Relaxed structures: Cs2NbClI5

In Cs2NbClI5, one Cl atom in 4 was replaced by F, Br or Te. All runs used one cell of 36 atoms, in which the atoms and the lattice relaxed.

Cs2NbClI5 (I4mm), relaxed in PBEsol:
{"group": "I4mm", "cell": {"a": 8.022, "c": 11.065}, "sites": [["Cl", "2a", 0, 0, 0.9688], ["Cs", "4b", 0, 0.5, 0.0002], ["I", "2a", 0, 0, 0.5029], ["I", "8c", 0.2457, 0.2457, 0.7504], ["Nb", "2a", 0, 0, 0.7543]]}

Cs2NbClI5 (I4mm), relaxed in HISS:
{"group": "I4mm", "cell": {"a": 8.264, "c": 11.277}, "sites": [["Cl", "2a", 0, 0, 0.963], ["Cs", "4b", 0, 0.5, 0.5], ["I", "2a", 0, 0, 0.5076], ["I", "8c", 0.2398, 0.2398, 0.7504], ["Nb", "2a", 0, 0, 0.7554]]}

Cs2NbClI5 (I4mm), relaxed in HSE06:
{"group": "I4mm", "cell": {"a": 8.383, "c": 11.304}, "sites": [["Cl", "2a", 0, 0, 0.9626], ["Cs", "4b", 0, 0.5, 0.0002], ["I", "2a", 0, 0, 0.5079], ["I", "8c", 0.2372, 0.2372, 0.7504], ["Nb", "2a", 0, 0, 0.7552]]}

F substituting for Cl in Cs2NbClI5 (I4mm), 1 in 4, relaxed in r2SCAN:
{"group": "I4mm", "cell": {"a": 11.749, "c": 22.415}, "sites": [["Cl", "2a", 0, 0, 0.0171], ["Cl", "4b", 0, 0.5, 0.2664], ["Cs", "8c", 0.2452, 0.2452, 0.9993], ["Cs", "8c", 0.249, 0.249, 0.7491], ["F", "2a", 0, 0, 0.5379], ["I", "2a", 0, 0, 0.2482], ["I", "2a", 0, 0, 0.7475], ["I", "4b", 0, 0.5, 0.4973], ["I", "8d", 0, 0.2406, 0.1251], ["I", "8d", 0, 0.2406, 0.6221], ["I", "8d", 0, 0.2593, 0.8738], ["I", "8d", 0, 0.2595, 0.3748], ["Nb", "2a", 0, 0, 0.1236], ["Nb", "2a", 0, 0, 0.6216], ["Nb", "4b", 0, 0.5, 0.3723]]}

F substituting for Cl in Cs2NbClI5 (I4mm), 1 in 4, relaxed in PBEsol:
{"group": "I4mm", "cell": {"a": 11.392, "c": 22.059}, "sites": [["Cl", "2a", 0, 0, 0.0157], ["Cl", "4b", 0, 0.5, 0.2649], ["Cs", "8c", 0.2437, 0.2437, 0.9991], ["Cs", "8c", 0.2499, 0.2499, 0.7491], ["F", "2a", 0, 0, 0.536], ["I", "2a", 0, 0, 0.2497], ["I", "2a", 0, 0, 0.7481], ["I", "4b", 0, 0.5, 0.4984], ["I", "8d", 0, 0.2448, 0.6224], ["I", "8d", 0, 0.2449, 0.1253], ["I", "8d", 0, 0.2549, 0.8734], ["I", "8d", 0, 0.2552, 0.3753], ["Nb", "2a", 0, 0, 0.1239], ["Nb", "2a", 0, 0, 0.6213], ["Nb", "4b", 0, 0.5, 0.3724]]}

F substituting for Cl in Cs2NbClI5 (I4mm), 1 in 4, relaxed in HISS:
{"group": "I4mm", "cell": {"a": 11.709, "c": 22.524}, "sites": [["Cl", "2a", 0, 0, 0.0185], ["Cl", "4b", 0, 0.5, 0.2681], ["Cs", "8c", 0.2467, 0.2467, 0.9993], ["Cs", "8c", 0.2488, 0.2488, 0.7492], ["F", "2a", 0, 0, 0.5386], ["I", "2a", 0, 0, 0.2465], ["I", "2a", 0, 0, 0.7464], ["I", "4b", 0, 0.5, 0.496], ["I", "8d", 0, 0.2394, 0.6223], ["I", "8d", 0, 0.2395, 0.1248], ["I", "8d", 0, 0.2606, 0.8743], ["I", "8d", 0, 0.2606, 0.3747], ["Nb", "2a", 0, 0, 0.1228], ["Nb", "2a", 0, 0, 0.621], ["Nb", "4b", 0, 0.5, 0.3721]]}

F substituting for Cl in Cs2NbClI5 (I4mm), 1 in 4, relaxed in HSE06:
{"group": "I4mm", "cell": {"a": 11.881, "c": 22.565}, "sites": [["Cl", "2a", 0, 0, 0.0187], ["Cl", "4b", 0, 0.5, 0.2683], ["Cs", "8c", 0.2472, 0.2472, 0.9992], ["Cs", "8c", 0.2485, 0.2485, 0.749], ["F", "2a", 0, 0, 0.5388], ["I", "2a", 0, 0, 0.2464], ["I", "2a", 0, 0, 0.7464], ["I", "4b", 0, 0.5, 0.4959], ["I", "8d", 0, 0.2368, 0.1248], ["I", "8d", 0, 0.2368, 0.6223], ["I", "8d", 0, 0.2633, 0.3746], ["I", "8d", 0, 0.2633, 0.8744], ["Nb", "2a", 0, 0, 0.1229], ["Nb", "2a", 0, 0, 0.6213], ["Nb", "4b", 0, 0.5, 0.3722]]}

Br substituting for Cl in Cs2NbClI5 (I4mm), 1 in 4, relaxed in r2SCAN:
{"group": "I4mm", "cell": {"a": 11.688, "c": 22.577}, "sites": [["Br", "2a", 0, 0, 0.5113], ["Cl", "2a", 0, 0, 0.0172], ["Cl", "4b", 0, 0.5, 0.2672], ["Cs", "8c", 0.2489, 0.2489, 0.5001], ["Cs", "8c", 0.2497, 0.2497, 0.2502], ["I", "2a", 0, 0, 0.2468], ["I", "2a", 0, 0, 0.7484], ["I", "4b", 0, 0.5, 0.497], ["I", "8d", 0, 0.2414, 0.6259], ["I", "8d", 0, 0.2415, 0.1246], ["I", "8d", 0, 0.2586, 0.8749], ["I", "8d", 0, 0.2586, 0.3743], ["Nb", "2a", 0, 0, 0.1224], ["Nb", "2a", 0, 0, 0.6247], ["Nb", "4b", 0, 0.5, 0.3726]]}

Br substituting for Cl in Cs2NbClI5 (I4mm), 1 in 4, relaxed in PBEsol:
{"group": "I4mm", "cell": {"a": 11.341, "c": 22.168}, "sites": [["Br", "2a", 0, 0, 0.5096], ["Cl", "2a", 0, 0, 0.0157], ["Cl", "4b", 0, 0.5, 0.2657], ["Cs", "8c", 0.249, 0.249, 0.5001], ["Cs", "8c", 0.2498, 0.2498, 0.2501], ["I", "2a", 0, 0, 0.2482], ["I", "2a", 0, 0, 0.7495], ["I", "4b", 0, 0.5, 0.4984], ["I", "8d", 0, 0.2458, 0.1247], ["I", "8d", 0, 0.2458, 0.6258], ["I", "8d", 0, 0.2543, 0.8751], ["I", "8d", 0, 0.2544, 0.3744], ["Nb", "2a", 0, 0, 0.1227], ["Nb", "2a", 0, 0, 0.6246], ["Nb", "4b", 0, 0.5, 0.3728]]}

Br substituting for Cl in Cs2NbClI5 (I4mm), 1 in 4, relaxed in HISS:
{"group": "I4mm", "cell": {"a": 11.687, "c": 22.585}, "sites": [["Br", "2a", 0, 0, 0.5126], ["Cl", "2a", 0, 0, 0.0185], ["Cl", "4b", 0, 0.5, 0.2686], ["Cs", "8c", 0.2492, 0.2492, 0.4999], ["Cs", "8c", 0.2493, 0.2493, 0.25], ["I", "2a", 0, 0, 0.246], ["I", "2a", 0, 0, 0.7472], ["I", "4b", 0, 0.5, 0.4961], ["I", "8d", 0, 0.2397, 0.6259], ["I", "8d", 0, 0.2397, 0.1247], ["I", "8d", 0, 0.2603, 0.8749], ["I", "8d", 0, 0.2603, 0.3746], ["Nb", "2a", 0, 0, 0.122], ["Nb", "2a", 0, 0, 0.6242], ["Nb", "4b", 0, 0.5, 0.3722]]}

Br substituting for Cl in Cs2NbClI5 (I4mm), 1 in 4, relaxed in HSE06:
{"group": "I4mm", "cell": {"a": 11.86, "c": 22.637}, "sites": [["Br", "2a", 0, 0, 0.5128], ["Cl", "2a", 0, 0, 0.0185], ["Cl", "4b", 0, 0.5, 0.2686], ["Cs", "8c", 0.2492, 0.2492, 0.2501], ["Cs", "8c", 0.2493, 0.2493, 0.5001], ["I", "2a", 0, 0, 0.2458], ["I", "2a", 0, 0, 0.7471], ["I", "4b", 0, 0.5, 0.4958], ["I", "8d", 0, 0.2369, 0.6259], ["I", "8d", 0, 0.237, 0.1247], ["I", "8d", 0, 0.263, 0.8748], ["I", "8d", 0, 0.263, 0.3746], ["Nb", "2a", 0, 0, 0.1221], ["Nb", "2a", 0, 0, 0.6242], ["Nb", "4b", 0, 0.5, 0.3722]]}

Te substituting for Cl in Cs2NbClI5 (I4mm), 1 in 4, relaxed in r2SCAN:
{"group": "I4mm", "cell": {"a": 11.673, "c": 22.776}, "sites": [["Cl", "2a", 0, 0, 0.0211], ["Cl", "4b", 0, 0.5, 0.2685], ["Cs", "8c", 0.244, 0.244, 0.7505], ["Cs", "8c", 0.2471, 0.2471, 0.0016], ["I", "2a", 0, 0, 0.2483], ["I", "2a", 0, 0, 0.7452], ["I", "4b", 0, 0.5, 0.4964], ["I", "8d", 0, 0.2414, 0.6252], ["I", "8d", 0, 0.2419, 0.127], ["I", "8d", 0, 0.2586, 0.8762], ["I", "8d", 0, 0.2592, 0.3739], ["Nb", "2a", 0, 0, 0.1261], ["Nb", "2a", 0, 0, 0.6112], ["Nb", "4b", 0, 0.5, 0.3728], ["Te", "2a", 0, 0, 0.4997]]}

Te substituting for Cl in Cs2NbClI5 (I4mm), 1 in 4, relaxed in PBEsol:
{"group": "I4mm", "cell": {"a": 11.329, "c": 22.324}, "sites": [["Cl", "2a", 0, 0, 0.0199], ["Cl", "4b", 0, 0.5, 0.2669], ["Cs", "8c", 0.2444, 0.2444, 0.7503], ["Cs", "8c", 0.2472, 0.2472, 0.0019], ["I", "2a", 0, 0, 0.2504], ["I", "2a", 0, 0, 0.7449], ["I", "4b", 0, 0.5, 0.4981], ["I", "8d", 0, 0.2456, 0.6248], ["I", "8d", 0, 0.2462, 0.1274], ["I", "8d", 0, 0.2542, 0.8762], ["I", "8d", 0, 0.2549, 0.3745], ["Nb", "2a", 0, 0, 0.1268], ["Nb", "2a", 0, 0, 0.61], ["Nb", "4b", 0, 0.5, 0.3731], ["Te", "2a", 0, 0, 0.4962]]}

Te substituting for Cl in Cs2NbClI5 (I4mm), 1 in 4, relaxed in HISS:
{"group": "I4mm", "cell": {"a": 11.694, "c": 22.688}, "sites": [["Cl", "2a", 0, 0, 0.0219], ["Cl", "4b", 0, 0.5, 0.27], ["Cs", "8c", 0.2442, 0.2442, 0.0015], ["Cs", "8c", 0.2447, 0.2447, 0.7509], ["I", "2a", 0, 0, 0.2483], ["I", "2a", 0, 0, 0.7421], ["I", "4b", 0, 0.5, 0.4965], ["I", "8d", 0, 0.2383, 0.6235], ["I", "8d", 0, 0.2404, 0.1273], ["I", "8d", 0, 0.2605, 0.8759], ["I", "8d", 0, 0.261, 0.3755], ["Nb", "2a", 0, 0, 0.1259], ["Nb", "2a", 0, 0, 0.6091], ["Nb", "4b", 0, 0.5, 0.3732], ["Te", "2a", 0, 0, 0.4993]]}

Te substituting for Cl in Cs2NbClI5 (I4mm), 1 in 4, relaxed in HSE06:
{"group": "I4mm", "cell": {"a": 11.837, "c": 22.836}, "sites": [["Cl", "2a", 0, 0, 0.0226], ["Cl", "4b", 0, 0.5, 0.2703], ["Cs", "8c", 0.2436, 0.2436, 0.7511], ["Cs", "8c", 0.2452, 0.2452, 0.0012], ["I", "2a", 0, 0, 0.2476], ["I", "2a", 0, 0, 0.7419], ["I", "4b", 0, 0.5, 0.4958], ["I", "8d", 0, 0.2363, 0.6236], ["I", "8d", 0, 0.238, 0.1274], ["I", "8d", 0, 0.2627, 0.8762], ["I", "8d", 0, 0.2632, 0.3752], ["Nb", "2a", 0, 0, 0.126], ["Nb", "2a", 0, 0, 0.6096], ["Nb", "4b", 0, 0.5, 0.3731], ["Te", "2a", 0, 0, 0.4998]]}
